Relaxed structures: NbCo4Au

One point defect at a time was put into NbCo4Au: Au-on-Nb antisite; Nb-on-Au antisite; H interstitial. The perfect cell has 24 atoms. Its lattice was held, and the atoms relaxed.

NbCo4Au (F-43m), spin-polarized, relaxed in r2SCAN:
{"group": "F-43m", "cell": {"a": 6.759}, "sites": [["Au", "4d", 0.25, 0.25, 0.75], ["Co", "16e", 0.1257, 0.1257, 0.3743], ["Nb", "4a", 0, 0, 0]]}

NbCo4Au (F-43m), spin-polarized, relaxed in PBEsol:
{"group": "F-43m", "cell": {"a": 6.643}, "sites": [["Au", "4d", 0.25, 0.25, 0.75], ["Co", "16e", 0.1249, 0.1249, 0.3751], ["Nb", "4a", 0, 0, 0]]}

A neutral Au-on-Nb antisite in NbCo4Au (F-43m), 24-atom cell, spin-polarized, relaxed in r2SCAN:
{"group": "P-43m", "cell": {"a": 6.759}, "sites": [["Au", "1a", 0, 0, 0], ["Au", "4e", 0.2549, 0.2549, 0.7451], ["Co", "4e", 0.3754, 0.3754, 0.3754], ["Co", "12i", 0.125, 0.125, 0.3744], ["Nb", "3c", 0, 0.5, 0.5]]}

A neutral Au-on-Nb antisite in NbCo4Au (F-43m), 24-atom cell, spin-polarized, relaxed in PBEsol:
{"group": "P-43m", "cell": {"a": 6.643}, "sites": [["Au", "1a", 0, 0, 0], ["Au", "4e", 0.2536, 0.2536, 0.7464], ["Co", "4e", 0.3757, 0.3757, 0.3757], ["Co", "12i", 0.1254, 0.1254, 0.3759], ["Nb", "3c", 0, 0.5, 0.5]]}

A neutral Nb-on-Au antisite in NbCo4Au (F-43m), 24-atom cell, spin-polarized, relaxed in r2SCAN:
{"group": "P-43m", "cell": {"a": 6.759}, "sites": [["Au", "3c", 0, 0.5, 0.5], ["Co", "4e", 0.3759, 0.3759, 0.6241], ["Co", "12i", 0.1251, 0.1251, 0.6252], ["Nb", "1a", 0, 0, 0], ["Nb", "4e", 0.2533, 0.2533, 0.2533]]}

A neutral Nb-on-Au antisite in NbCo4Au (F-43m), 24-atom cell, spin-polarized, relaxed in PBEsol:
{"group": "P-43m", "cell": {"a": 6.643}, "sites": [["Au", "3c", 0, 0.5, 0.5], ["Co", "4e", 0.373, 0.373, 0.627], ["Co", "12i", 0.1227, 0.1227, 0.6296], ["Nb", "1a", 0, 0, 0], ["Nb", "4e", 0.2568, 0.2568, 0.2568]]}

A neutral H interstitial in NbCo4Au (F-43m), 24-atom cell, spin-polarized, relaxed in r2SCAN:
{"group": "R3m", "cell": {"a": 9.559, "c": 11.707}, "sites": [["Au", "3a", 0, 0, 0.2434], ["Au", "9b", 0.1669, 0.3339, 0.5724], ["Co", "3a", 0, 0, 0.616], ["Co", "9b", 0.0036, 0.5018, 0.6199], ["Co", "9b", 0.0871, 0.1742, 0.7768], ["Co", "9b", 0.1676, 0.0838, 0.4485], ["Co", "18c", 0, 0.2498, 0.1184], ["H", "3a", 0, 0, 0.8389], ["Nb", "3a", 0, 0, 0.9985], ["Nb", "9b", 0.1671, 0.3341, 0.3216]]}

A neutral H interstitial in NbCo4Au (F-43m), 24-atom cell, spin-polarized, relaxed in PBEsol:
{"group": "R3m", "cell": {"a": 9.395, "c": 11.507}, "sites": [["Au", "3a", 0, 0, 0.2449], ["Au", "9b", 0.1676, 0.3353, 0.5736], ["Co", "3a", 0, 0, 0.6142], ["Co", "9b", 0.0013, 0.5007, 0.6166], ["Co", "9b", 0.087, 0.174, 0.7766], ["Co", "9b", 0.1672, 0.0836, 0.4495], ["Co", "18c", 0.0003, 0.2493, 0.1175], ["H", "3a", 0, 0, 0.8382], ["Nb", "3a", 0, 0, 0.0015], ["Nb", "9b", 0.167, 0.334, 0.3241]]}
